Relaxed structures: Ir4Zn3Si

In Ir4Zn3Si, every Zn atom was replaced by Mg, Cd or Hg. Each began in the structure of Ir4Zn3Si, and the atoms and the lattice relaxed within its symmetry.

Ir4Zn3Si (I4/mmm), relaxed in PBEsol (our DFT code):
{"group": "I4/mmm", "cell": {"a": 4.194, "c": 11.972}, "sites": [["Ir", "8g", 0, 0.5, 0.1203], ["Si", "2b", 0, 0, 0.5], ["Zn", "2a", 0, 0, 0], ["Zn", "4e", 0, 0, 0.2474]]}

Ir4Zn3Si (I4/mmm), relaxed in optB88-vdW (VASP):
{"group": "I4/mmm", "cell": {"a": 4.255, "c": 12.16}, "sites": [["Ir", "8g", 0, 0.5, 0.1199], ["Si", "2b", 0, 0, 0.5], ["Zn", "2a", 0, 0, 0], ["Zn", "4e", 0, 0, 0.247]]}

Ir4Zn3Si (I4/mmm), relaxed in MS1 (VASP):
{"group": "I4/mmm", "cell": {"a": 4.186, "c": 11.949}, "sites": [["Ir", "8g", 0, 0.5, 0.1201], ["Si", "2b", 0, 0, 0.5], ["Zn", "2a", 0, 0, 0], ["Zn", "4e", 0, 0, 0.2464]]}

Ir4Zn3Si (I4/mmm), relaxed in r2SCAN+SOC (our DFT code):
{"group": "I4/mmm", "cell": {"a": 4.204, "c": 12.016}, "sites": [["Ir", "8g", 0, 0.5, 0.12], ["Si", "2b", 0, 0, 0.5], ["Zn", "2a", 0, 0, 0], ["Zn", "4e", 0, 0, 0.2473]]}

Ir4Zn3Si (I4/mmm), relaxed in HSE06 (our DFT code):
{"group": "I4/mmm", "cell": {"a": 4.201, "c": 12.028}, "sites": [["Ir", "8g", 0, 0.5, 0.1194], ["Si", "2b", 0, 0, 0.5], ["Zn", "2a", 0, 0, 0], ["Zn", "4e", 0, 0, 0.2472]]}

Ir4Zn3Si (I4/mmm), relaxed in vdW-DF-cx (SIESTA):
{"group": "I4/mmm", "cell": {"a": 4.21, "c": 11.981}, "sites": [["Ir", "8g", 0, 0.5, 0.1207], ["Si", "2b", 0, 0, 0.5], ["Zn", "2a", 0, 0, 0], ["Zn", "4e", 0, 0, 0.2468]]}

Ir4Mg3Si (I4/mmm), relaxed in PBEsol (our DFT code):
{"group": "I4/mmm", "cell": {"a": 4.26, "c": 12.27}, "sites": [["Ir", "8g", 0, 0.5, 0.1177], ["Mg", "2a", 0, 0, 0], ["Mg", "4e", 0, 0, 0.248], ["Si", "2b", 0, 0, 0.5]]}

Ir4Mg3Si (I4/mmm), relaxed in r2SCAN+SOC (our DFT code):
{"group": "I4/mmm", "cell": {"a": 4.267, "c": 12.29}, "sites": [["Ir", "8g", 0, 0.5, 0.1177], ["Mg", "2a", 0, 0, 0], ["Mg", "4e", 0, 0, 0.248], ["Si", "2b", 0, 0, 0.5]]}

Ir4Mg3Si (I4/mmm), relaxed in HSE06 (our DFT code):
{"group": "I4/mmm", "cell": {"a": 4.26, "c": 12.238}, "sites": [["Ir", "8g", 0, 0.5, 0.1175], ["Mg", "2a", 0, 0, 0], ["Mg", "4e", 0, 0, 0.248], ["Si", "2b", 0, 0, 0.5]]}

Ir4Cd3Si (I4/mmm), relaxed in PBEsol (our DFT code):
{"group": "I4/mmm", "cell": {"a": 4.347, "c": 12.977}, "sites": [["Cd", "2a", 0, 0, 0], ["Cd", "4e", 0, 0, 0.2487], ["Ir", "8g", 0, 0.5, 0.113], ["Si", "2b", 0, 0, 0.5]]}

Ir4Cd3Si (I4/mmm), relaxed in r2SCAN+SOC (our DFT code):
{"group": "I4/mmm", "cell": {"a": 4.367, "c": 13.074}, "sites": [["Cd", "2a", 0, 0, 0], ["Cd", "4e", 0, 0, 0.2486], ["Ir", "8g", 0, 0.5, 0.1124], ["Si", "2b", 0, 0, 0.5]]}

Ir4Cd3Si (I4/mmm), relaxed in HSE06 (our DFT code):
{"group": "I4/mmm", "cell": {"a": 4.371, "c": 12.96}, "sites": [["Cd", "2a", 0, 0, 0], ["Cd", "4e", 0, 0, 0.2486], ["Ir", "8g", 0, 0.5, 0.1122], ["Si", "2b", 0, 0, 0.5]]}

Ir4Hg3Si (I4/mmm), unstable to distortion according to a learned potential, relaxed in PBEsol (our DFT code):
{"group": "I4/mmm", "cell": {"a": 4.247, "c": 14.015}, "sites": [["Hg", "2a", 0, 0, 0], ["Hg", "4e", 0, 0, 0.2492], ["Ir", "8g", 0, 0.5, 0.1111], ["Si", "2b", 0, 0, 0.5]]}

Ir4Hg3Si (I4/mmm), unstable to distortion according to a learned potential, relaxed in optB88-vdW (VASP):
{"group": "I4/mmm", "cell": {"a": 4.341, "c": 14.187}, "sites": [["Hg", "2a", 0, 0, 0], ["Hg", "4e", 0, 0, 0.2491], ["Ir", "8g", 0, 0.5, 0.1104], ["Si", "2b", 0, 0, 0.5]]}

Ir4Hg3Si (I4/mmm), unstable to distortion according to a learned potential, relaxed in MS1 (VASP):
{"group": "I4/mmm", "cell": {"a": 4.217, "c": 14.204}, "sites": [["Hg", "2a", 0, 0, 0], ["Hg", "4e", 0, 0, 0.2491], ["Ir", "8g", 0, 0.5, 0.1109], ["Si", "2b", 0, 0, 0.5]]}

Ir4Hg3Si (I4/mmm), unstable to distortion according to a learned potential, relaxed in r2SCAN+SOC (our DFT code):
{"group": "I4/mmm", "cell": {"a": 4.267, "c": 14.096}, "sites": [["Hg", "2a", 0, 0, 0], ["Hg", "4e", 0, 0, 0.2492], ["Ir", "8g", 0, 0.5, 0.1103], ["Si", "2b", 0, 0, 0.5]]}

Ir4Hg3Si (I4/mmm), unstable to distortion according to a learned potential, relaxed in HSE06 (our DFT code):
{"group": "I4/mmm", "cell": {"a": 4.321, "c": 13.656}, "sites": [["Hg", "2a", 0, 0, 0], ["Hg", "4e", 0, 0, 0.2488], ["Ir", "8g", 0, 0.5, 0.11], ["Si", "2b", 0, 0, 0.5]]}

Ir4Hg3Si (I4/mmm), unstable to distortion according to a learned potential, relaxed in vdW-DF-cx (SIESTA):
{"group": "I4/mmm", "cell": {"a": 4.245, "c": 14.043}, "sites": [["Hg", "2a", 0, 0, 0], ["Hg", "4e", 0, 0, 0.2494], ["Ir", "8g", 0, 0.5, 0.1129], ["Si", "2b", 0, 0, 0.5]]}

Ir4Mg3Si (I4/mmm), held on the lattice of Ir4Zn3Si, relaxed in r2SCAN (our DFT code):
{"group": "I4/mmm", "cell": {"a": 4.205, "c": 12.008}, "sites": [["Ir", "8g", 0, 0.5, 0.1191], ["Mg", "2a", 0, 0, 0], ["Mg", "4e", 0, 0, 0.2482], ["Si", "2b", 0, 0, 0.5]]}

Ir4Mg3Si (I4/mmm), held on the lattice of Ir4Zn3Si, relaxed in PBEsol (our DFT code):
{"group": "I4/mmm", "cell": {"a": 4.194, "c": 11.972}, "sites": [["Ir", "8g", 0, 0.5, 0.1191], ["Mg", "2a", 0, 0, 0], ["Mg", "4e", 0, 0, 0.2483], ["Si", "2b", 0, 0, 0.5]]}

Ir4Mg3Si (I4/mmm), held on the lattice of Ir4Zn3Si, relaxed in r2SCAN+SOC (our DFT code):
{"group": "I4/mmm", "cell": {"a": 4.204, "c": 12.016}, "sites": [["Ir", "8g", 0, 0.5, 0.119], ["Mg", "2a", 0, 0, 0], ["Mg", "4e", 0, 0, 0.2483], ["Si", "2b", 0, 0, 0.5]]}

Ir4Mg3Si (I4/mmm), held on the lattice of Ir4Zn3Si, relaxed in HSE06 (our DFT code):
{"group": "I4/mmm", "cell": {"a": 4.201, "c": 12.027}, "sites": [["Ir", "8g", 0, 0.5, 0.1186], ["Mg", "2a", 0, 0, 0], ["Mg", "4e", 0, 0, 0.2482], ["Si", "2b", 0, 0, 0.5]]}
